Relaxed structures: Ge2SSe

Sheets with different numbers of (001) layers were taken from layered Ge2SSe, stacked as in the bulk. Indices refer to the conventional cell of the ordered crystal (Pmc21). Each sheet stands free in vacuum, and its atoms and in-plane lattice relaxed.

A sheet of Ge2SSe (Pmc21), 4 layers, relaxed in rev-vdW-DF2 (VASP):
16
Lattice="3.7898 0 0 0 4.3494 0 0 0 31.892" pbc="T T F"
Ge 0 0.675 6.557
Se 1.895 3.251 6.643
S 0 1.074 8.939
Ge 1.895 2.688 9.168
Ge 0 3.69 11.881
Se 1.895 1.091 12.08
S 0 3.266 14.294
Ge 1.895 1.677 14.602
Ge 0 0.675 17.272
Se 1.895 3.273 17.472
S 0 1.1 19.685
Ge 1.895 2.687 19.995
Ge 0 3.672 22.681
Se 1.895 1.086 22.852
S 0 3.246 25.082
Ge 1.895 1.643 25.351
